Computed properties of Eu2H3F (P-3m1)

This crystal was built from Eu2H3Cl (P-3m1) by replacing Cl by F.

Our DFT code relaxed the cell in PBEsol, with our DFT code's soft PAW datasets, plane waves to 420 eV, Gaussian smearing of 0.1 eV. That geometry also served for PBEsol+SOC (VASP). A copy was also relaxed with the machine-learned potential SevenNet-l3i5.

Computing times, on virtual CPUs of a shared AMD EPYC server
Method | k-points | One run
PBEsol (our DFT code) | 11×11×6 | 39 s on 1 CPU
PBEsol+SOC (VASP) | 11×11×6 | not given
r2SCAN (VASP) | 11×11×6 | not given
mTASK (VASP) | 11×11×6 | not given
HSE06 (our DFT code) | 10×10×6 | 43 s on 8 CPUs
M06-SX (VASP) | 6×6×3 | not given
SevenNet-l3i5 | n/a | under 1 s on 1 CPU
One run is the wall time to compute the 6-atom cell from scratch, at fixed geometry with those k-points, plus any analysis of its bands, orbitals and charges, which differs between methods.

A machine-learned potential finds that this structure, once disturbed, distorts and gains at least 48 meV per atom. PBEsol: Without U the 4f levels lie too near the Fermi level. PBEsol+SOC: Without U the 4f levels lie too near the Fermi level; the spins' axis needn't be the easy one; such a functional's orbital moments tend to be too small, by 30 to 50% in metallic Fe and Co and several times over in CoO; the orbital moments and any gap depend on which of an open shell's states the run finds, which needn't be the lowest. Bulk Eu2H3F was computed with parallel spins. At its relaxed geometry under PBEsol, the lower of two antiparallel starts ends about 15 meV per magnetic atom higher, and no other order was tried.

The crystal is trigonal (P-3m1). Its primitive cell in fractional coordinates:
a, b, c = 3.869, 3.869, 5.659 Å; α, β, γ = 90°, 90°, 120°
H 0 0 0
H 0.3333 0.6667 0.8149
H 0.6667 0.3333 0.1851
F 0 0 0.5
Eu 0.3333 0.6667 0.2388
Eu 0.6667 0.3333 0.7612

Property | Method and value
Formation energy (eV/atom) | PBEsol gives −1.377, SevenNet-l3i5 gives −1.277
Spin moment per atom (μB) | PBEsol gives 2.33, PBEsol+SOC gives 2.32
Volume per atom (Å³) | PBEsol gives 12.22, SevenNet-l3i5 gives 13.32
Bulk modulus (GPa) | PBEsol gives 58, SevenNet-l3i5 gives 57

It has no band gap in PBEsol, and the states at the Fermi level are mainly Eu f and Eu d.

At 0 K, PBEsol finds no imaginary vibration at the zone centre.